Relaxed structures: In2Ga2Se3Te

In In2Ga2Se3Te, every In atom was replaced by Na, Ag or Tl. Each began in the structure of In2Ga2Se3Te, and the atoms and the lattice relaxed within its symmetry.

In2Ga2Se3Te (P3m1), relaxed in LDA (SIESTA):
{"group": "P3m1", "cell": {"a": 3.959, "c": 32.557}, "sites": [["Ga", "1a", 0, 0, 0.7057], ["Ga", "1a", 0, 0, 0.7801], ["Ga", "1b", "1/3", "2/3", 0.0377], ["Ga", "1b", "1/3", "2/3", 0.4624], ["In", "1a", 0, 0, 0.2147], ["In", "1a", 0, 0, 0.2992], ["In", "1b", "1/3", "2/3", 0.542], ["In", "1b", "1/3", "2/3", 0.9587], ["Se", "1a", 0, 0, 0.4289], ["Se", "1a", 0, 0, 0.5821], ["Se", "1c", "2/3", "1/3", 0.1742], ["Se", "1c", "2/3", "1/3", 0.3395], ["Se", "1c", "2/3", "1/3", 0.6726], ["Se", "1c", "2/3", "1/3", 0.8134], ["Te", "1a", 0, 0, 0.0782], ["Te", "1a", 0, 0, 0.9106]]}

Na2Ga2Se3Te (P3m1), unstable to distortion according to a learned potential, relaxed in r2SCAN+D3(BJ) (VASP):
{"group": "P3m1", "cell": {"a": 3.882, "c": 34.47}, "sites": [["Ga", "1a", 0, 0, 0.7053], ["Ga", "1a", 0, 0, 0.7763], ["Ga", "1b", "1/3", "2/3", 0.0534], ["Ga", "1b", "1/3", "2/3", 0.4494], ["Na", "1a", 0, 0, 0.204], ["Na", "1a", 0, 0, 0.3065], ["Na", "1b", "1/3", "2/3", 0.5398], ["Na", "1b", "1/3", "2/3", 0.9671], ["Se", "1a", 0, 0, 0.4177], ["Se", "1a", 0, 0, 0.5876], ["Se", "1c", "2/3", "1/3", 0.1611], ["Se", "1c", "2/3", "1/3", 0.3489], ["Se", "1c", "2/3", "1/3", 0.6744], ["Se", "1c", "2/3", "1/3", 0.8079], ["Te", "1a", 0, 0, 0.0945], ["Te", "1a", 0, 0, 0.906]]}

Na2Ga2Se3Te (P3m1), unstable to distortion according to a learned potential, relaxed in rev-vdW-DF2 (VASP):
{"group": "P3m1", "cell": {"a": 3.846, "c": 35.474}, "sites": [["Ga", "1a", 0, 0, 0.7067], ["Ga", "1a", 0, 0, 0.7762], ["Ga", "1b", "1/3", "2/3", 0.0468], ["Ga", "1b", "1/3", "2/3", 0.4543], ["Na", "1a", 0, 0, 0.2025], ["Na", "1a", 0, 0, 0.3089], ["Na", "1b", "1/3", "2/3", 0.5418], ["Na", "1b", "1/3", "2/3", 0.9629], ["Se", "1a", 0, 0, 0.4206], ["Se", "1a", 0, 0, 0.5912], ["Se", "1c", "2/3", "1/3", 0.1561], ["Se", "1c", "2/3", "1/3", 0.3546], ["Se", "1c", "2/3", "1/3", 0.6747], ["Se", "1c", "2/3", "1/3", 0.8086], ["Te", "1a", 0, 0, 0.0925], ["Te", "1a", 0, 0, 0.9016]]}

Na2Ga2Se3Te (P3m1), unstable to distortion according to a learned potential, relaxed in LDA (SIESTA):
{"group": "P3m1", "cell": {"a": 3.792, "c": 34.698}, "sites": [["Ga", "1a", 0, 0, 0.7064], ["Ga", "1a", 0, 0, 0.7764], ["Ga", "1b", "1/3", "2/3", 0.047], ["Ga", "1b", "1/3", "2/3", 0.4547], ["Na", "1a", 0, 0, 0.2041], ["Na", "1a", 0, 0, 0.307], ["Na", "1b", "1/3", "2/3", 0.5417], ["Na", "1b", "1/3", "2/3", 0.9632], ["Se", "1a", 0, 0, 0.4199], ["Se", "1a", 0, 0, 0.5918], ["Se", "1c", "2/3", "1/3", 0.1577], ["Se", "1c", "2/3", "1/3", 0.3528], ["Se", "1c", "2/3", "1/3", 0.6734], ["Se", "1c", "2/3", "1/3", 0.8097], ["Te", "1a", 0, 0, 0.0929], ["Te", "1a", 0, 0, 0.9012]]}

Ag2Ga2Se3Te (P3m1), unstable to distortion according to a learned potential, relaxed in r2SCAN+D3(BJ) (VASP):
{"group": "P3m1", "cell": {"a": 3.998, "c": 30.646}, "sites": [["Ag", "1a", 0, 0, 0.2144], ["Ag", "1a", 0, 0, 0.3053], ["Ag", "1b", "1/3", "2/3", 0.5405], ["Ag", "1b", "1/3", "2/3", 0.9631], ["Ga", "1a", 0, 0, 0.6993], ["Ga", "1a", 0, 0, 0.7791], ["Ga", "1b", "1/3", "2/3", 0.0454], ["Ga", "1b", "1/3", "2/3", 0.4584], ["Se", "1a", 0, 0, 0.4249], ["Se", "1a", 0, 0, 0.5654], ["Se", "1c", "2/3", "1/3", 0.1865], ["Se", "1c", "2/3", "1/3", 0.3337], ["Se", "1c", "2/3", "1/3", 0.6656], ["Se", "1c", "2/3", "1/3", 0.8132], ["Te", "1a", 0, 0, 0.087], ["Te", "1a", 0, 0, 0.9183]]}

Ag2Ga2Se3Te (P3m1), unstable to distortion according to a learned potential, relaxed in rev-vdW-DF2 (VASP):
{"group": "P3m1", "cell": {"a": 4.028, "c": 30.601}, "sites": [["Ag", "1a", 0, 0, 0.2139], ["Ag", "1a", 0, 0, 0.3052], ["Ag", "1b", "1/3", "2/3", 0.5413], ["Ag", "1b", "1/3", "2/3", 0.9623], ["Ga", "1a", 0, 0, 0.699], ["Ga", "1a", 0, 0, 0.7798], ["Ga", "1b", "1/3", "2/3", 0.0455], ["Ga", "1b", "1/3", "2/3", 0.458], ["Se", "1a", 0, 0, 0.4231], ["Se", "1a", 0, 0, 0.5677], ["Se", "1c", "2/3", "1/3", 0.1849], ["Se", "1c", "2/3", "1/3", 0.3345], ["Se", "1c", "2/3", "1/3", 0.6643], ["Se", "1c", "2/3", "1/3", 0.815], ["Te", "1a", 0, 0, 0.0886], ["Te", "1a", 0, 0, 0.9169]]}

Ag2Ga2Se3Te (P3m1), unstable to distortion according to a learned potential, relaxed in LDA (SIESTA):
{"group": "P3m1", "cell": {"a": 3.95, "c": 30.306}, "sites": [["Ag", "1a", 0, 0, 0.2131], ["Ag", "1a", 0, 0, 0.3025], ["Ag", "1b", "1/3", "2/3", 0.5405], ["Ag", "1b", "1/3", "2/3", 0.9635], ["Ga", "1a", 0, 0, 0.7004], ["Ga", "1a", 0, 0, 0.7806], ["Ga", "1b", "1/3", "2/3", 0.0453], ["Ga", "1b", "1/3", "2/3", 0.4583], ["Se", "1a", 0, 0, 0.4223], ["Se", "1a", 0, 0, 0.5721], ["Se", "1c", "2/3", "1/3", 0.18], ["Se", "1c", "2/3", "1/3", 0.3349], ["Se", "1c", "2/3", "1/3", 0.6649], ["Se", "1c", "2/3", "1/3", 0.8167], ["Te", "1a", 0, 0, 0.0893], ["Te", "1a", 0, 0, 0.9156]]}

Tl2Ga2Se3Te (P3m1), relaxed in r2SCAN+D3(BJ) (VASP):
{"group": "P3m1", "cell": {"a": 4.0, "c": 33.439}, "sites": [["Ga", "1a", 0, 0, 0.7059], ["Ga", "1a", 0, 0, 0.779], ["Ga", "1b", "1/3", "2/3", 0.038], ["Ga", "1b", "1/3", "2/3", 0.4628], ["Se", "1a", 0, 0, 0.4317], ["Se", "1a", 0, 0, 0.5825], ["Se", "1c", "2/3", "1/3", 0.1726], ["Se", "1c", "2/3", "1/3", 0.3406], ["Se", "1c", "2/3", "1/3", 0.675], ["Se", "1c", "2/3", "1/3", 0.8103], ["Te", "1a", 0, 0, 0.0763], ["Te", "1a", 0, 0, 0.9105], ["Tl", "1a", 0, 0, 0.2144], ["Tl", "1a", 0, 0, 0.2992], ["Tl", "1b", "1/3", "2/3", 0.5412], ["Tl", "1b", "1/3", "2/3", 0.9602]]}

Tl2Ga2Se3Te (P3m1), relaxed in rev-vdW-DF2 (VASP):
{"group": "P3m1", "cell": {"a": 4.041, "c": 33.17}, "sites": [["Ga", "1a", 0, 0, 0.7053], ["Ga", "1a", 0, 0, 0.7798], ["Ga", "1b", "1/3", "2/3", 0.0394], ["Ga", "1b", "1/3", "2/3", 0.4618], ["Se", "1a", 0, 0, 0.4298], ["Se", "1a", 0, 0, 0.5842], ["Se", "1c", "2/3", "1/3", 0.1698], ["Se", "1c", "2/3", "1/3", 0.3425], ["Se", "1c", "2/3", "1/3", 0.6735], ["Se", "1c", "2/3", "1/3", 0.8121], ["Te", "1a", 0, 0, 0.0786], ["Te", "1a", 0, 0, 0.9089], ["Tl", "1a", 0, 0, 0.2129], ["Tl", "1a", 0, 0, 0.2999], ["Tl", "1b", "1/3", "2/3", 0.5419], ["Tl", "1b", "1/3", "2/3", 0.9598]]}

Tl2Ga2Se3Te (P3m1), relaxed in LDA (SIESTA):
{"group": "P3m1", "cell": {"a": 4.002, "c": 32.407}, "sites": [["Ga", "1a", 0, 0, 0.7048], ["Ga", "1a", 0, 0, 0.7798], ["Ga", "1b", "1/3", "2/3", 0.0395], ["Ga", "1b", "1/3", "2/3", 0.4617], ["Se", "1a", 0, 0, 0.4291], ["Se", "1a", 0, 0, 0.5852], ["Se", "1c", "2/3", "1/3", 0.1692], ["Se", "1c", "2/3", "1/3", 0.3435], ["Se", "1c", "2/3", "1/3", 0.6725], ["Se", "1c", "2/3", "1/3", 0.8127], ["Te", "1a", 0, 0, 0.0792], ["Te", "1a", 0, 0, 0.9082], ["Tl", "1a", 0, 0, 0.2129], ["Tl", "1a", 0, 0, 0.3002], ["Tl", "1b", "1/3", "2/3", 0.5423], ["Tl", "1b", "1/3", "2/3", 0.9594]]}

Na2Ga2Se3Te (P3m1), held on the lattice of In2Ga2Se3Te, relaxed in r2SCAN+D3(BJ) (VASP):
{"group": "P3m1", "cell": {"a": 3.964, "c": 33.476}, "sites": [["Ga", "1a", 0, 0, 0.703], ["Ga", "1a", 0, 0, 0.7763], ["Ga", "1b", "1/3", "2/3", 0.0562], ["Ga", "1b", "1/3", "2/3", 0.4463], ["Na", "1a", 0, 0, 0.2055], ["Na", "1a", 0, 0, 0.3081], ["Na", "1b", "1/3", "2/3", 0.5402], ["Na", "1b", "1/3", "2/3", 0.9667], ["Se", "1a", 0, 0, 0.416], ["Se", "1a", 0, 0, 0.5864], ["Se", "1c", "2/3", "1/3", 0.1642], ["Se", "1c", "2/3", "1/3", 0.3488], ["Se", "1c", "2/3", "1/3", 0.6726], ["Se", "1c", "2/3", "1/3", 0.8076], ["Te", "1a", 0, 0, 0.0961], ["Te", "1a", 0, 0, 0.906]]}

Na2Ga2Se3Te (P3m1), held on the lattice of In2Ga2Se3Te, relaxed in rev-vdW-DF2 (VASP):
{"group": "P3m1", "cell": {"a": 4.0, "c": 33.261}, "sites": [["Ga", "1a", 0, 0, 0.7026], ["Ga", "1a", 0, 0, 0.7771], ["Ga", "1b", "1/3", "2/3", 0.0538], ["Ga", "1b", "1/3", "2/3", 0.448], ["Na", "1a", 0, 0, 0.2065], ["Na", "1a", 0, 0, 0.3084], ["Na", "1b", "1/3", "2/3", 0.5417], ["Na", "1b", "1/3", "2/3", 0.9641], ["Se", "1a", 0, 0, 0.4162], ["Se", "1a", 0, 0, 0.5885], ["Se", "1c", "2/3", "1/3", 0.1639], ["Se", "1c", "2/3", "1/3", 0.3503], ["Se", "1c", "2/3", "1/3", 0.6711], ["Se", "1c", "2/3", "1/3", 0.8093], ["Te", "1a", 0, 0, 0.0955], ["Te", "1a", 0, 0, 0.9029]]}

Na2Ga2Se3Te (P3m1), held on the lattice of In2Ga2Se3Te, relaxed in LDA (SIESTA):
{"group": "P3m1", "cell": {"a": 3.96, "c": 32.554}, "sites": [["Ga", "1a", 0, 0, 0.702], ["Ga", "1a", 0, 0, 0.777], ["Ga", "1b", "1/3", "2/3", 0.0538], ["Ga", "1b", "1/3", "2/3", 0.4493], ["Na", "1a", 0, 0, 0.2071], ["Na", "1a", 0, 0, 0.3075], ["Na", "1b", "1/3", "2/3", 0.5421], ["Na", "1b", "1/3", "2/3", 0.9639], ["Se", "1a", 0, 0, 0.4164], ["Se", "1a", 0, 0, 0.5893], ["Se", "1c", "2/3", "1/3", 0.1648], ["Se", "1c", "2/3", "1/3", 0.3489], ["Se", "1c", "2/3", "1/3", 0.6699], ["Se", "1c", "2/3", "1/3", 0.8099], ["Te", "1a", 0, 0, 0.0957], ["Te", "1a", 0, 0, 0.9025]]}
